Relaxed structures: Y6PtIn2

One point defect at a time was put into Y6PtIn2: In vacancy; Pt interstitial; O interstitial. The perfect cell has 27 atoms. Its lattice was held, and the atoms relaxed.

Y6PtIn2 (P-62m), relaxed in r2SCAN:
{"group": "P-62m", "cell": {"a": 8.696, "c": 3.882}, "sites": [["In", "2d", "1/3", "2/3", 0.5], ["Pt", "1a", 0, 0, 0], ["Y", "3f", 0, 0.6029, 0], ["Y", "3g", 0, 0.2432, 0.5]]}

A neutral In vacancy in Y6PtIn2 (P-62m), 27-atom cell, relaxed in r2SCAN:
{"group": "P-6", "cell": {"a": 8.696, "c": 11.645}, "sites": [["In", "1e", "2/3", "1/3", 0], ["In", "2h", "1/3", "2/3", 0.36], ["In", "2i", "2/3", "1/3", 0.3007], ["Pt", "1b", 0, 0, 0.5], ["Pt", "2g", 0, 0, 0.1665], ["Y", "3j", 0.254, 0.2259, 0], ["Y", "3k", 0.4111, 0.0269, 0.5], ["Y", "6l", 0.0351, 0.42, 0.1635], ["Y", "6l", 0.245, 0.2438, 0.3322]]}

A neutral In vacancy in Y6PtIn2 (P-62m), 27-atom cell, relaxed in PBEsol:
{"group": "P-6", "cell": {"a": 8.589, "c": 11.39}, "sites": [["In", "1e", "2/3", "1/3", 0], ["In", "2h", "1/3", "2/3", 0.3609], ["In", "2i", "2/3", "1/3", 0.2997], ["Pt", "1b", 0, 0, 0.5], ["Pt", "2g", 0, 0, 0.1663], ["Y", "3j", 0.2559, 0.2299, 0], ["Y", "3k", 0.409, 0.0247, 0.5], ["Y", "6l", 0.0343, 0.4185, 0.1627], ["Y", "6l", 0.2483, 0.2463, 0.3321]]}

A neutral Pt interstitial in Y6PtIn2 (P-62m), 27-atom cell, relaxed in r2SCAN:
28
Lattice="8.696 0 0 -4.348 7.5309 0 0 0 11.6451" pbc="T T T"
Pt 0.009 0.115 0.006
In -0.023 5.112 1.365
In 4.343 2.38 1.83
Y -3.209 5.666 1.818
Y 2.271 7.384 1.938
Y 1.017 1.948 2.07
Y 6.704 2.802 3.882
Pt 0.323 4.178 3.882
Y 2.986 4.498 3.882
Pt -4.198 7.297 3.882
Y -0.814 7.308 3.882
Y 1.017 1.948 5.693
Y 2.271 7.384 5.825
In 4.343 2.38 5.934
Y -3.209 5.666 5.946
In -0.023 5.112 6.398
Pt 0.009 0.115 7.757
Y 6.937 2.827 7.83
Y 2.73 4.453 7.831
Y 3.345 0.105 7.852
Y 0.997 1.938 9.704
In 4.398 2.49 9.704
In -0.04 5.017 9.704
Y -3.276 5.722 9.704
Y 2.214 7.4 9.704
Y 3.345 0.105 11.557
Y 6.937 2.827 11.578
Y 2.73 4.453 11.577

A neutral Pt interstitial in Y6PtIn2 (P-62m), 27-atom cell, relaxed in PBEsol:
28
Lattice="8.5885 0 0 -4.2943 7.4379 0 0 0 11.3903" pbc="T T T"
In -0.038 5.049 1.291
In 4.296 2.341 1.786
Y -3.165 5.582 1.789
Y 2.226 7.286 1.892
Y 1.017 1.932 2.017
Y 6.647 2.75 3.797
Pt 0.326 4.181 3.797
Y 2.973 4.426 3.797
Pt -4.179 7.245 3.797
Y -0.795 7.219 3.797
Y 1.017 1.932 5.577
Y 2.226 7.286 5.701
In 4.296 2.341 5.808
Y -3.165 5.582 5.805
In -0.038 5.049 6.302
Pt 0.019 0.095 7.597
Y 3.281 0.107 7.69
Y 6.853 2.777 7.662
Y 2.705 4.409 7.656
Y 1.001 1.955 9.492
In 4.34 2.457 9.492
In -0.042 4.962 9.492
Y -3.229 5.622 9.492
Y 2.162 7.312 9.492
Y 3.281 0.107 11.294
Y 6.853 2.777 11.322
Y 2.705 4.409 11.327
Pt 0.019 0.095 11.387

A neutral O interstitial in Y6PtIn2 (P-62m), 27-atom cell, relaxed in r2SCAN:
28
Lattice="8.696 0 0 -4.348 7.5309 0 0 0 11.6451" pbc="T T T"
Y 6.919 2.892 0.016
In -0.018 5.129 1.464
Y -3.258 5.66 1.885
Y 1.04 1.803 2.041
Y 2.215 7.523 1.96
In 4.382 2.506 2.172
O 0.77 3.03 3.882
Y -1.453 3.213 3.882
Y 2.366 4.535 3.882
Pt 4.314 7.215 3.882
Y -0.856 7.319 3.882
In 4.382 2.506 5.592
Y 1.04 1.803 5.722
Y 2.215 7.523 5.804
Y -3.258 5.66 5.879
In -0.018 5.129 6.299
Y 6.919 2.892 7.748
Pt 8.665 0.044 7.777
Y 3.396 0.217 7.786
Y 2.713 4.494 7.774
Y 0.975 1.934 9.704
In 4.388 2.571 9.704
In -0.034 5.074 9.704
Y -3.219 5.741 9.704
Y 2.168 7.461 9.704
Pt 8.665 0.044 11.632
Y 3.396 0.217 11.623
Y 2.713 4.494 11.635

A neutral O interstitial in Y6PtIn2 (P-62m), 27-atom cell, relaxed in PBEsol:
28
Lattice="8.5885 0 0 -4.2943 7.4379 0 0 0 11.3903" pbc="T T T"
Y 6.838 2.856 0.011
In -0.016 5.052 1.435
Y -3.215 5.575 1.839
Y 2.172 7.434 1.917
Y 1.042 1.791 1.98
In 4.322 2.473 2.12
O 0.744 3.027 3.797
Y -1.458 3.153 3.797
Y 2.351 4.49 3.797
Y -0.856 7.237 3.797
Pt 4.273 7.165 3.797
In 4.322 2.473 5.474
Y 1.042 1.791 5.613
Y 2.172 7.434 5.677
Y -3.215 5.575 5.754
In -0.016 5.052 6.159
Pt 8.56 0.031 7.617
Y 3.354 0.193 7.622
Y 6.838 2.856 7.582
Y 2.684 4.456 7.606
Y 0.986 1.927 9.492
In 4.329 2.532 9.492
In -0.029 5.007 9.492
Y -3.17 5.645 9.492
Y 2.118 7.382 9.492
Pt 8.56 0.031 11.367
Y 3.354 0.193 11.362
Y 2.684 4.456 11.378
